Trigonal Pb3HfZrNbO9 from first principles

This crystal was modelled from Pb3Zr2TiO9 (P3m1) by replacing 50% of the Zr by Hf in an ordered pattern, then replacing Ti by Nb.

Method
VASP relaxed the cell in PBEsol, with PBE PAW potentials (O, Zr_sv, Nb_sv, Hf_pv, Pb_d), a 520 eV cutoff, Gaussian smearing of 0.1 eV. A copy was also relaxed with the machine-learned potential MACE-MPA-0.

Computing times, on virtual CPUs of a shared server
Method | k-points | One run
PBEsol (VASP) | 7×7×5 | 2.7 min on 4 CPUs
MACE-MPA-0 | n/a | under 1 s on 1 CPU
One run is the wall time to compute the 15-atom cell from scratch, at fixed geometry with those k-points, plus any analysis of its bands, orbitals and charges, which differs between methods.

The density of states is a broadened average over interpolated bands, and can be 20% or more from the value at the Fermi level itself. The orbitals' densities at the program's own Fermi level add up to more than the PBEsol density of states. Two such values in three are over 10% too low, and some by half.

Structure
data_Pb3HfZrNbO9
_symmetry_space_group_name_H-M 'P3m1'
_symmetry_Int_Tables_number 156
_cell_length_a 5.806
_cell_length_b 5.806
_cell_length_c 7.145
_cell_angle_alpha 90
_cell_angle_beta 90
_cell_angle_gamma 120
loop_
_atom_site_label
_atom_site_fract_x
_atom_site_fract_y
_atom_site_fract_z
O1 0.5021 0.0041 0.4883
O2 0.3233 0.1616 0.8228
O3 0.175 0.3499 0.1654
Nb1 0.3333 0.6667 0.3448
Hf1 0.6667 0.3333 0.6741
Zr1 0 0 0.0155
Pb1 0.3333 0.6667 0.8841
Pb2 0.6667 0.3333 0.2135
Pb3 0 0 0.5539

Stability
At 0 K, MACE-MPA-0 finds a vibration that is very soft or unstable.

Properties
Method | Formation energy (eV/atom) | Volume per atom (Å³) | Bulk modulus (GPa) | Density of states within 0.4 eV of E_F (states/eV per atom)
PBEsol | −2.416 | 13.91 | n/a | 0.27
MACE-MPA-0 | −2.479 | 14.79 | 121 | n/a

It has no band gap in PBEsol.